Relaxed structures: Hg2SnSe4

In Hg2SnSe4, a fraction x of the Sn atoms was replaced by Ge. Every composition used one cell of 14 atoms with 2 of these sites, and the atoms and the lattice relaxed.

Hg2SnSe4 (C2), relaxed in PBE:
{"group": "C2", "cell": {"a": 8.386, "b": 11.973, "c": 5.929, "beta": 134.96}, "sites": [["Hg", "2a", 0, 0.4998, 0], ["Hg", "2b", 0, 0.2499, 0.5], ["Se", "4c", 0.2106, 0.8847, 0.9803], ["Se", "4c", 0.2309, 0.1154, 0.4417], ["Sn", "2b", 0, 0.7502, 0.5]]}

Hg2GeSe4 (C2), relaxed in PBE:
{"group": "C2", "cell": {"a": 8.225, "b": 11.679, "c": 5.815, "beta": 134.95}, "sites": [["Ge", "2b", 0, 0.7502, 0.5], ["Hg", "2a", 0, 0.4998, 0], ["Hg", "2b", 0, 0.2498, 0.5], ["Se", "4c", 0.1944, 0.8798, 0.9527], ["Se", "4c", 0.2424, 0.1204, 0.4368]]}
